Relaxed structures: Ba4SeTe3

Biaxial strain was applied to Ba4SeTe3 in the (001) plane. Positive strain is tensile. Indices refer to the conventional cell of the ordered crystal (Cmmm). On the cubic axes of the simpler crystal in which Se and Te aren't told apart, (001) is of the type {110}. The atoms and the rest of the lattice relaxed, so that the only stress is the imposed one.

Ba4SeTe3 (Cmmm), -1.6% biaxial strain in the (001) plane, relaxed in r2SCAN:
{"group": "Cmmm", "cell": {"a": 9.694, "b": 13.701, "c": 4.979}, "sites": [["Ba", "4g", 0.2407, 0, 0], ["Ba", "4j", 0, 0.2443, 0.5], ["Se", "2d", 0, 0, 0.5], ["Te", "2c", 0, 0.5, 0.5], ["Te", "4e", 0.25, 0.25, 0]]}

Ba4SeTe3 (Cmmm), -1.6% biaxial strain in the (001) plane, relaxed in PBEsol:
{"group": "Cmmm", "cell": {"a": 9.533, "b": 13.473, "c": 4.898}, "sites": [["Ba", "4g", 0.2405, 0, 0], ["Ba", "4j", 0, 0.2442, 0.5], ["Se", "2d", 0, 0, 0.5], ["Te", "2c", 0, 0.5, 0.5], ["Te", "4e", 0.25, 0.25, 0]]}

Ba4SeTe3 (Cmmm), -0.8% biaxial strain in the (001) plane, relaxed in r2SCAN:
{"group": "Cmmm", "cell": {"a": 9.773, "b": 13.812, "c": 4.949}, "sites": [["Ba", "4g", 0.2406, 0, 0], ["Ba", "4j", 0, 0.2445, 0.5], ["Se", "2d", 0, 0, 0.5], ["Te", "2c", 0, 0.5, 0.5], ["Te", "4e", 0.25, 0.25, 0]]}

Ba4SeTe3 (Cmmm), -0.8% biaxial strain in the (001) plane, relaxed in PBEsol:
{"group": "Cmmm", "cell": {"a": 9.611, "b": 13.582, "c": 4.867}, "sites": [["Ba", "4g", 0.2404, 0, 0], ["Ba", "4j", 0, 0.2445, 0.5], ["Se", "2d", 0, 0, 0.5], ["Te", "2c", 0, 0.5, 0.5], ["Te", "4e", 0.25, 0.25, 0]]}

Ba4SeTe3 (Cmmm), +0.8% biaxial strain in the (001) plane, relaxed in r2SCAN:
{"group": "Cmmm", "cell": {"a": 9.931, "b": 14.035, "c": 4.892}, "sites": [["Ba", "4g", 0.2402, 0, 0], ["Ba", "4j", 0, 0.2452, 0.5], ["Se", "2d", 0, 0, 0.5], ["Te", "2c", 0, 0.5, 0.5], ["Te", "4e", 0.25, 0.25, 0]]}

Ba4SeTe3 (Cmmm), +0.8% biaxial strain in the (001) plane, relaxed in PBEsol:
{"group": "Cmmm", "cell": {"a": 9.766, "b": 13.801, "c": 4.808}, "sites": [["Ba", "4g", 0.2401, 0, 0], ["Ba", "4j", 0, 0.2451, 0.5], ["Se", "2d", 0, 0, 0.5], ["Te", "2c", 0, 0.5, 0.5], ["Te", "4e", 0.25, 0.25, 0]]}

Ba4SeTe3 (Cmmm), +1.6% biaxial strain in the (001) plane, relaxed in r2SCAN:
{"group": "Cmmm", "cell": {"a": 10.009, "b": 14.147, "c": 4.864}, "sites": [["Ba", "4g", 0.24, 0, 0], ["Ba", "4j", 0, 0.2456, 0.5], ["Se", "2d", 0, 0, 0.5], ["Te", "2c", 0, 0.5, 0.5], ["Te", "4e", 0.25, 0.25, 0]]}

Ba4SeTe3 (Cmmm), +1.6% biaxial strain in the (001) plane, relaxed in PBEsol:
{"group": "Cmmm", "cell": {"a": 9.843, "b": 13.911, "c": 4.78}, "sites": [["Ba", "4g", 0.2399, 0, 0], ["Ba", "4j", 0, 0.2455, 0.5], ["Se", "2d", 0, 0, 0.5], ["Te", "2c", 0, 0.5, 0.5], ["Te", "4e", 0.25, 0.25, 0]]}

Ba4SeTe3 (Cmmm), +1.6% biaxial strain in the (001) plane, other dimensions held, relaxed in r2SCAN:
{"group": "Cmmm", "cell": {"a": 10.009, "b": 14.147, "c": 4.92}, "sites": [["Ba", "4g", 0.2403, 0, 0], ["Ba", "4j", 0, 0.2454, 0.5], ["Se", "2d", 0, 0, 0.5], ["Te", "2c", 0, 0.5, 0.5], ["Te", "4e", 0.25, 0.25, 0]]}

Ba4SeTe3 (Cmmm), +1.6% biaxial strain in the (001) plane, other dimensions held, relaxed in PBEsol:
{"group": "Cmmm", "cell": {"a": 9.843, "b": 13.911, "c": 4.837}, "sites": [["Ba", "4g", 0.2402, 0, 0], ["Ba", "4j", 0, 0.2453, 0.5], ["Se", "2d", 0, 0, 0.5], ["Te", "2c", 0, 0.5, 0.5], ["Te", "4e", 0.25, 0.25, 0]]}
